Monoclinic Pd3TeSe3 from first principles

Pd3TeSe3 was modelled from Pd3Te4 (C2/m) by replacing 75% of the Te by Se in an ordered pattern.

Structure relaxed by r2SCAN in a DFT program. Relaxed separately: the hybrid HISS and PBEsol.

Computing times, on virtual CPUs of a shared AMD EPYC server
Method | k-points | One run
r2SCAN | 8×8×8 | 2.5 min on 2 CPUs
PBEsol | 8×8×8 | 2.5 min on 1 CPU
r2SCAN+SOC | 8×8×8 | 4.4 min on 4 CPUs
HISS | 7×7×7 | 2.5 min on 8 CPUs
One run is the wall time to compute the 7-atom cell from scratch, at fixed geometry with those k-points, plus any analysis of its bands, orbitals and charges, which differs between methods.

HISS tends to make a metal's bands too wide and its moments too large, so a GGA is often nearer to measurement. HISS is a doubly range-separated hybrid on PBE, with exact exchange only at middle range. The density of states is a broadened average over interpolated bands, and can be 20% or more from the value at the Fermi level itself. The k-mesh alone can make changes of about 3% in the density of states, so its trend here is hardly resolved.

Formation energy (eV/atom): r2SCAN gives −0.317, PBEsol gives −0.322
Volume per atom (Å³): r2SCAN gives 20.81, HISS gives 20.43, PBEsol gives 19.93
Bulk modulus (GPa): r2SCAN gives 75, PBEsol gives 86
Density of states within 0.4 eV of E_F (states/eV per atom): r2SCAN gives 0.48, HISS gives 0.33, PBEsol gives 0.49
Shear modulus (GPa): r2SCAN gives 23, PBEsol gives 25
Debye temperature from elasticity (K): r2SCAN gives 209, PBEsol gives 217

It has no band gap in r2SCAN, and the states at the Fermi level are mainly Se p and Pd d. It has none in HISS either.

At 0 K, the machine-learned potential SevenNet-0 finds a vibration that is very soft or unstable. Its r2SCAN energy of mixing from Pd3Te4 and Pd3Se4 in the C2/m structure is +10 meV/atom.

The crystal is monoclinic (Cm). Its primitive cell in fractional coordinates:
a, b, c = 3.952, 6.852, 6.78 Å; α, β, γ = 57.19°, 106.94°, 106.76°
Pd 0.0028 0.0114 0.9942
Pd 0.7378 0.7599 0.7157
Pd 0.2586 0.2331 0.2841
Se 0.8762 0.2095 0.543
Se 0.1156 0.7774 0.4539
Se 0.6413 0.303 0.9795
Te 0.3678 0.7058 0.0298